Relaxed structures: HfIr2Zn

In HfIr2Zn, every Ir atom was replaced by Cu, Rh or Pt. Each began in the structure of HfIr2Zn, and the atoms and the lattice relaxed within its symmetry.

HfIr2Zn (P4/mmm), relaxed in PBEsol (our DFT code):
{"group": "P4/mmm", "cell": {"a": 4.146, "c": 3.511}, "sites": [["Hf", "1a", 0, 0, 0], ["Ir", "2e", 0, 0.5, 0.5], ["Zn", "1c", 0.5, 0.5, 0]]}

HfIr2Zn (P4/mmm), relaxed in LDA (VASP):
{"group": "P4/mmm", "cell": {"a": 4.122, "c": 3.486}, "sites": [["Hf", "1a", 0, 0, 0], ["Ir", "2e", 0, 0.5, 0.5], ["Zn", "1c", 0.5, 0.5, 0]]}

HfIr2Zn (P4/mmm), relaxed in OFR2 (VASP):
{"group": "P4/mmm", "cell": {"a": 4.154, "c": 3.501}, "sites": [["Hf", "1a", 0, 0, 0], ["Ir", "2e", 0, 0.5, 0.5], ["Zn", "1c", 0.5, 0.5, 0]]}

HfIr2Zn (P4/mmm), relaxed in r2SCAN+SOC (our DFT code):
{"group": "P4/mmm", "cell": {"a": 4.174, "c": 3.513}, "sites": [["Hf", "1a", 0, 0, 0], ["Ir", "2e", 0, 0.5, 0.5], ["Zn", "1c", 0.5, 0.5, 0]]}

HfIr2Zn (P4/mmm), relaxed in HSE06 (our DFT code):
{"group": "P4/mmm", "cell": {"a": 4.217, "c": 3.446}, "sites": [["Hf", "1a", 0, 0, 0], ["Ir", "2e", 0, 0.5, 0.5], ["Zn", "1c", 0.5, 0.5, 0]]}

HfIr2Zn (P4/mmm), relaxed in HSEsol+SOC (our DFT code):
{"group": "P4/mmm", "cell": {"a": 4.172, "c": 3.437}, "sites": [["Hf", "1a", 0, 0, 0], ["Ir", "2e", 0, 0.5, 0.5], ["Zn", "1c", 0.5, 0.5, 0]]}

HfCu2Zn (P4/mmm), unstable to distortion according to a learned potential, relaxed in PBEsol (our DFT code) (doubtful: the k-mesh, or the interpolation on it, may be too coarse):
{"group": "P4/mmm", "cell": {"a": 4.063, "c": 3.568}, "sites": [["Cu", "2e", 0, 0.5, 0.5], ["Hf", "1a", 0, 0, 0], ["Zn", "1c", 0.5, 0.5, 0]]}

HfCu2Zn (P4/mmm), unstable to distortion according to a learned potential, relaxed in LDA (VASP) (doubtful: the k-mesh, or the interpolation on it, may be too coarse):
{"group": "P4/mmm", "cell": {"a": 4.019, "c": 3.531}, "sites": [["Cu", "2e", 0, 0.5, 0.5], ["Hf", "1a", 0, 0, 0], ["Zn", "1c", 0.5, 0.5, 0]]}

HfCu2Zn (P4/mmm), unstable to distortion according to a learned potential, relaxed in OFR2 (VASP) (doubtful: the k-mesh, or the interpolation on it, may be too coarse):
{"group": "P4/mmm", "cell": {"a": 4.055, "c": 3.574}, "sites": [["Cu", "2e", 0, 0.5, 0.5], ["Hf", "1a", 0, 0, 0], ["Zn", "1c", 0.5, 0.5, 0]]}

HfCu2Zn (P4/mmm), unstable to distortion according to a learned potential, relaxed in r2SCAN+SOC (our DFT code) (doubtful: the k-mesh, or the interpolation on it, may be too coarse):
{"group": "P4/mmm", "cell": {"a": 4.09, "c": 3.574}, "sites": [["Cu", "2e", 0, 0.5, 0.5], ["Hf", "1a", 0, 0, 0], ["Zn", "1c", 0.5, 0.5, 0]]}

HfCu2Zn (P4/mmm), unstable to distortion according to a learned potential, relaxed in HSE06 (our DFT code) (doubtful: the k-mesh, or the interpolation on it, may be too coarse):
{"group": "P4/mmm", "cell": {"a": 4.203, "c": 3.514}, "sites": [["Cu", "2e", 0, 0.5, 0.5], ["Hf", "1a", 0, 0, 0], ["Zn", "1c", 0.5, 0.5, 0]]}

HfCu2Zn (P4/mmm), unstable to distortion according to a learned potential, relaxed in HSEsol+SOC (our DFT code) (doubtful: the k-mesh, or the interpolation on it, may be too coarse):
{"group": "P4/mmm", "cell": {"a": 4.161, "c": 3.452}, "sites": [["Cu", "2e", 0, 0.5, 0.5], ["Hf", "1a", 0, 0, 0], ["Zn", "1c", 0.5, 0.5, 0]]}

HfRh2Zn (P4/mmm), relaxed in LDA (VASP):
{"group": "P4/mmm", "cell": {"a": 4.13, "c": 3.375}, "sites": [["Hf", "1a", 0, 0, 0], ["Rh", "2e", 0, 0.5, 0.5], ["Zn", "1c", 0.5, 0.5, 0]]}

HfRh2Zn (P4/mmm), relaxed in OFR2 (VASP):
{"group": "P4/mmm", "cell": {"a": 4.172, "c": 3.395}, "sites": [["Hf", "1a", 0, 0, 0], ["Rh", "2e", 0, 0.5, 0.5], ["Zn", "1c", 0.5, 0.5, 0]]}

HfRh2Zn (P4/mmm), relaxed in r2SCAN+SOC (our DFT code):
{"group": "P4/mmm", "cell": {"a": 4.206, "c": 3.392}, "sites": [["Hf", "1a", 0, 0, 0], ["Rh", "2e", 0, 0.5, 0.5], ["Zn", "1c", 0.5, 0.5, 0]]}

HfRh2Zn (P4/mmm), relaxed in HSE06 (our DFT code):
{"group": "P4/mmm", "cell": {"a": 4.232, "c": 3.362}, "sites": [["Hf", "1a", 0, 0, 0], ["Rh", "2e", 0, 0.5, 0.5], ["Zn", "1c", 0.5, 0.5, 0]]}

HfRh2Zn (P4/mmm), relaxed in HSEsol+SOC (our DFT code):
{"group": "P4/mmm", "cell": {"a": 4.184, "c": 3.345}, "sites": [["Hf", "1a", 0, 0, 0], ["Rh", "2e", 0, 0.5, 0.5], ["Zn", "1c", 0.5, 0.5, 0]]}

HfPt2Zn (P4/mmm), unstable to distortion according to a learned potential, relaxed in PBEsol (our DFT code):
{"group": "P4/mmm", "cell": {"a": 4.046, "c": 3.868}, "sites": [["Hf", "1a", 0, 0, 0], ["Pt", "2e", 0, 0.5, 0.5], ["Zn", "1c", 0.5, 0.5, 0]]}

HfPt2Zn (P4/mmm), unstable to distortion according to a learned potential, relaxed in LDA (VASP):
{"group": "P4/mmm", "cell": {"a": 4.015, "c": 3.843}, "sites": [["Hf", "1a", 0, 0, 0], ["Pt", "2e", 0, 0.5, 0.5], ["Zn", "1c", 0.5, 0.5, 0]]}

HfPt2Zn (P4/mmm), unstable to distortion according to a learned potential, relaxed in OFR2 (VASP):
{"group": "P4/mmm", "cell": {"a": 4.051, "c": 3.857}, "sites": [["Hf", "1a", 0, 0, 0], ["Pt", "2e", 0, 0.5, 0.5], ["Zn", "1c", 0.5, 0.5, 0]]}

HfPt2Zn (P4/mmm), unstable to distortion according to a learned potential, relaxed in r2SCAN+SOC (our DFT code):
{"group": "P4/mmm", "cell": {"a": 4.071, "c": 3.875}, "sites": [["Hf", "1a", 0, 0, 0], ["Pt", "2e", 0, 0.5, 0.5], ["Zn", "1c", 0.5, 0.5, 0]]}

HfPt2Zn (P4/mmm), unstable to distortion according to a learned potential, relaxed in HSE06 (our DFT code):
{"group": "P4/mmm", "cell": {"a": 4.083, "c": 3.876}, "sites": [["Hf", "1a", 0, 0, 0], ["Pt", "2e", 0, 0.5, 0.5], ["Zn", "1c", 0.5, 0.5, 0]]}

HfPt2Zn (P4/mmm), unstable to distortion according to a learned potential, relaxed in HSEsol+SOC (our DFT code):
{"group": "P4/mmm", "cell": {"a": 4.044, "c": 3.842}, "sites": [["Hf", "1a", 0, 0, 0], ["Pt", "2e", 0, 0.5, 0.5], ["Zn", "1c", 0.5, 0.5, 0]]}

HfCu2Zn (P4/mmm), held on the lattice of HfIr2Zn, relaxed in r2SCAN (our DFT code):
{"group": "P4/mmm", "cell": {"a": 4.186, "c": 3.495}, "sites": [["Cu", "2e", 0, 0.5, 0.5], ["Hf", "1a", 0, 0, 0], ["Zn", "1c", 0.5, 0.5, 0]]}

HfCu2Zn (P4/mmm), held on the lattice of HfIr2Zn, relaxed in PBEsol (our DFT code):
{"group": "P4/mmm", "cell": {"a": 4.146, "c": 3.511}, "sites": [["Cu", "2e", 0, 0.5, 0.5], ["Hf", "1a", 0, 0, 0], ["Zn", "1c", 0.5, 0.5, 0]]}

HfCu2Zn (P4/mmm), held on the lattice of HfIr2Zn, relaxed in LDA (VASP):
{"group": "P4/mmm", "cell": {"a": 4.122, "c": 3.486}, "sites": [["Cu", "2e", 0, 0.5, 0.5], ["Hf", "1a", 0, 0, 0], ["Zn", "1c", 0.5, 0.5, 0]]}

HfCu2Zn (P4/mmm), held on the lattice of HfIr2Zn, relaxed in OFR2 (VASP):
{"group": "P4/mmm", "cell": {"a": 4.154, "c": 3.501}, "sites": [["Cu", "2e", 0, 0.5, 0.5], ["Hf", "1a", 0, 0, 0], ["Zn", "1c", 0.5, 0.5, 0]]}

HfCu2Zn (P4/mmm), held on the lattice of HfIr2Zn, relaxed in r2SCAN+SOC (our DFT code):
{"group": "P4/mmm", "cell": {"a": 4.174, "c": 3.513}, "sites": [["Cu", "2e", 0, 0.5, 0.5], ["Hf", "1a", 0, 0, 0], ["Zn", "1c", 0.5, 0.5, 0]]}

HfCu2Zn (P4/mmm), held on the lattice of HfIr2Zn, relaxed in HSE06 (our DFT code):
{"group": "P4/mmm", "cell": {"a": 4.216, "c": 3.446}, "sites": [["Cu", "2e", 0, 0.5, 0.5], ["Hf", "1a", 0, 0, 0], ["Zn", "1c", 0.5, 0.5, 0]]}

HfCu2Zn (P4/mmm), held on the lattice of HfIr2Zn, relaxed in HSEsol+SOC (our DFT code):
{"group": "P4/mmm", "cell": {"a": 4.172, "c": 3.437}, "sites": [["Cu", "2e", 0, 0.5, 0.5], ["Hf", "1a", 0, 0, 0], ["Zn", "1c", 0.5, 0.5, 0]]}
